Relaxed structures: Hf2SnS6

In Hf2SnS6, one S atom in 24 (site 3 of 3) was replaced by Cl or Br. All runs used one cell of 36 atoms, in which the atoms and the lattice relaxed.

Hf2SnS6 (P-3m1), relaxed in r2SCAN+D3(BJ) (VASP):
{"group": "P-3m1", "cell": {"a": 3.632, "c": 17.68}, "sites": [["Hf", "2c", 0, 0, 0.3343], ["S", "2d", "1/3", "2/3", 0.2535], ["S", "2d", "1/3", "2/3", 0.585], ["S", "2d", "1/3", "2/3", 0.9168], ["Sn", "1a", 0, 0, 0]]}

Cl substituting for S (site 3 of 3) in Hf2SnS6 (P-3m1), 1 in 24, spin-polarized, relaxed in r2SCAN+D3(BJ) (VASP):
{"group": "P3m1", "cell": {"a": 7.25, "c": 17.691}, "sites": [["Cl", "1a", 0, 0, 0.5816], ["Hf", "1c", "2/3", "1/3", 0.3339], ["Hf", "1c", "2/3", "1/3", 0.6663], ["Hf", "3d", 0.1668, 0.3335, 0.3337], ["Hf", "3d", 0.1721, 0.3443, 0.6686], ["S", "1a", 0, 0, 0.253], ["S", "1a", 0, 0, 0.916], ["S", "1b", "1/3", "2/3", 0.0827], ["S", "1b", "1/3", "2/3", 0.4148], ["S", "1b", "1/3", "2/3", 0.7513], ["S", "3d", 0.0025, 0.5012, 0.5853], ["S", "3d", 0.3297, 0.1649, 0.7464], ["S", "3d", 0.3333, 0.1666, 0.415], ["S", "3d", 0.3334, 0.1667, 0.0828], ["S", "3d", 0.5001, 0.0003, 0.253], ["S", "3d", 0.5002, 0.0004, 0.9161], ["Sn", "1c", "2/3", "1/3", 0.9996], ["Sn", "3d", 0.1666, 0.3332, 0.9994]]}

Cl substituting for S (site 3 of 3) in Hf2SnS6 (P-3m1), 1 in 24, spin-polarized, relaxed in PBE+D3(BJ) (VASP):
{"group": "P3m1", "cell": {"a": 7.226, "c": 17.373}, "sites": [["Cl", "1a", 0, 0, 0.5796], ["Hf", "1c", "2/3", "1/3", 0.3335], ["Hf", "1c", "2/3", "1/3", 0.6665], ["Hf", "3d", 0.1668, 0.3335, 0.3335], ["Hf", "3d", 0.172, 0.3439, 0.6688], ["S", "1a", 0, 0, 0.2504], ["S", "1a", 0, 0, 0.9132], ["S", "1b", "1/3", "2/3", 0.0855], ["S", "1b", "1/3", "2/3", 0.417], ["S", "1b", "1/3", "2/3", 0.7539], ["S", "3d", 0.0024, 0.5012, 0.583], ["S", "3d", 0.3298, 0.1649, 0.7492], ["S", "3d", 0.3333, 0.1666, 0.0856], ["S", "3d", 0.3336, 0.1668, 0.4171], ["S", "3d", 0.5, 0.0001, 0.2503], ["S", "3d", 0.5003, 0.0005, 0.9132], ["Sn", "1c", "2/3", "1/3", 0.9997], ["Sn", "3d", 0.1666, 0.3332, 0.9994]]}

Br substituting for S (site 3 of 3) in Hf2SnS6 (P-3m1), 1 in 24, spin-polarized, relaxed in r2SCAN+D3(BJ) (VASP):
{"group": "P3m1", "cell": {"a": 7.26, "c": 17.772}, "sites": [["Br", "1a", 0, 0, 0.5742], ["Hf", "1c", "2/3", "1/3", 0.3318], ["Hf", "1c", "2/3", "1/3", 0.6681], ["Hf", "3d", 0.1668, 0.3336, 0.3323], ["Hf", "3d", 0.1728, 0.3457, 0.6709], ["S", "1a", 0, 0, 0.2522], ["S", "1a", 0, 0, 0.9168], ["S", "1b", "1/3", "2/3", 0.0825], ["S", "1b", "1/3", "2/3", 0.4131], ["S", "1b", "1/3", "2/3", 0.7536], ["S", "3d", 0.0003, 0.5001, 0.2519], ["S", "3d", 0.0027, 0.5013, 0.5878], ["S", "3d", 0.3297, 0.1649, 0.7477], ["S", "3d", 0.3334, 0.1667, 0.0826], ["S", "3d", 0.3342, 0.1671, 0.4129], ["S", "3d", 0.5003, 0.0006, 0.9168], ["Sn", "1c", "2/3", "1/3", 0.9999], ["Sn", "3d", 0.1666, 0.3332, 0.9997]]}

Br substituting for S (site 3 of 3) in Hf2SnS6 (P-3m1), 1 in 24, spin-polarized, relaxed in PBE+D3(BJ) (VASP):
{"group": "P3m1", "cell": {"a": 7.235, "c": 17.451}, "sites": [["Br", "1a", 0, 0, 0.5721], ["Hf", "1c", "2/3", "1/3", 0.3314], ["Hf", "1c", "2/3", "1/3", 0.6681], ["Hf", "3d", 0.1668, 0.3337, 0.3323], ["Hf", "3d", 0.1726, 0.3453, 0.6711], ["S", "1a", 0, 0, 0.2497], ["S", "1a", 0, 0, 0.9139], ["S", "1b", "1/3", "2/3", 0.0852], ["S", "1b", "1/3", "2/3", 0.4156], ["S", "1b", "1/3", "2/3", 0.7563], ["S", "3d", 0.0006, 0.5003, 0.2493], ["S", "3d", 0.0027, 0.5013, 0.5854], ["S", "3d", 0.3299, 0.165, 0.7505], ["S", "3d", 0.3332, 0.1666, 0.0854], ["S", "3d", 0.3347, 0.1673, 0.4151], ["S", "3d", 0.5004, 0.0007, 0.9139], ["Sn", "1c", "2/3", "1/3", 0], ["Sn", "3d", 0.1666, 0.3332, 0.9996]]}
